Relaxed structures: HfWO5

The amount of N in HfWO5 was varied, by putting it in place of one O atom (site 2 of 5) in cells of 28, 14 and 7 atoms. In each cell the atoms and the lattice relaxed.

N substituting for O (site 2 of 5) in HfWO5 (Pm), 5% N, relaxed in PBEsol (VASP):
28
Lattice="-7.591 0 0 -3.7955 5.9607 3.8209 0 7.1471 -3.7776" pbc="T T T"
O -7.593 5.989 -2.997
O -3.793 5.989 -2.997
Hf -7.622 8.329 -2.626
Hf -3.765 8.329 -2.626
O -7.608 3.593 -1.566
O -3.778 3.593 -1.566
O -7.448 10.099 -1.484
O -3.938 10.099 -1.484
W -7.59 5.317 -1.104
W -3.796 5.317 -1.104
O -5.693 5.368 -1.097
O -1.898 5.412 -1.103
O -7.562 7.313 -0.881
O -3.825 7.313 -0.881
N -5.693 1.855 0.746
O -7.607 5.371 0.816
O -3.78 5.371 0.816
O -1.898 1.679 0.853
O -9.489 8.211 0.855
O -5.693 8.066 1
Hf -7.615 7.735 1.186
Hf -3.771 7.735 1.186
O -9.489 4.611 2.668
W -7.587 4.701 2.69
W -3.799 4.701 2.69
O -5.693 4.906 2.7
O -7.755 6.701 2.937
O -3.632 6.701 2.937

N substituting for O (site 2 of 5) in HfWO5 (Pm), 10% N, relaxed in PBEsol (VASP):
14
Lattice="3.8026 -0.5708 3.7993 -3.8026 -0.5708 3.7993 0 -5.9607 -3.8558" pbc="T T T"
Hf -0.049 -4.771 -2.71
O 0.041 -3.005 -1.554
O -0.033 -5.795 -0.954
N -1.901 -4.764 0.736
O 1.901 -4.818 0.778
O -0.073 -1.172 0.795
Hf 0.049 -5.342 1.089
O -0.041 -3.575 2.245
O 1.901 -1.77 2.609
W -0.005 -1.839 2.684
O 0.033 -6.366 2.846
O -1.901 -1.776 2.757
O 0.073 -1.742 4.595
W 0.005 -2.41 6.484

N substituting for O (site 2 of 5) in HfWO5 (Pm), 20% N, relaxed in PBEsol (VASP):
7
Lattice="-3.8116 0 0 0 0.5664 -3.7962 0 -6.5533 -0.0672" pbc="T T T"
N -1.906 -4.191 -3.087
O 0 -0.617 -2.997
Hf 0 -4.798 -2.71
O 0 -3.019 -1.544
W 0 -1.286 -1.108
O -1.906 -1.212 -1.112
O 0 -5.83 -0.963
